Relaxed structures: VS

Films of VS with (100) faces were cut to different thicknesses. Each has the bulk's composition, and bare surfaces. The in-plane lattice was held at the bulk's, and all atoms relaxed.

VS (Pnma), relaxed in PBE (GPAW):
{"group": "Pnma", "cell": {"a": 5.851, "b": 3.216, "c": 5.804}, "sites": [["S", "4c", 0.2174, 0.75, 0.5762], ["V", "4c", 0.0118, 0.75, 0.1954]]}

The (100) surface of VS (Pnma), 5.8 Å film, relaxed in PBE (GPAW):
8
Lattice="3.216 0 0 0 5.804 0 0 0 18.4588" pbc="T T F"
S 2.412 3.24 6.146
V 0.804 3.841 7.716
V 2.412 1.964 8.027
S 2.412 5.466 8.784
S 0.804 2.564 9.674
V 0.804 4.866 10.432
V 2.412 0.939 10.743
S 0.804 0.338 12.312

The (100) surface of VS (Pnma), 8.8 Å film, relaxed in PBE (GPAW):
12
Lattice="3.216 0 0 0 5.804 0 0 0 21.3771" pbc="T T F"
S 2.412 3.354 6.231
V 0.804 3.929 7.795
V 2.412 1.873 7.991
S 2.412 5.456 8.884
S 0.804 2.428 9.521
V 0.804 4.748 10.578
V 2.412 1.056 10.799
S 2.412 3.376 11.856
S 0.804 0.348 12.493
V 0.804 3.931 13.386
V 2.412 1.875 13.582
S 0.804 2.45 15.146

The (100) surface of VS (Pnma), 11.7 Å film, relaxed in PBE (GPAW):
16
Lattice="3.216 0 0 0 5.804 0 0 0 24.2953" pbc="T T F"
S 2.412 3.344 6.204
V 0.804 3.915 7.768
V 2.412 1.882 7.979
S 2.412 5.447 8.881
S 0.804 2.445 9.514
V 0.804 4.714 10.573
V 2.412 1.051 10.782
S 2.412 3.32 11.92
S 0.804 0.418 12.375
V 0.804 3.953 13.514
V 2.412 1.812 13.722
S 2.412 5.347 14.782
S 0.804 2.545 15.414
V 0.804 4.784 16.316
V 2.412 1.013 16.527
S 0.804 0.442 18.092
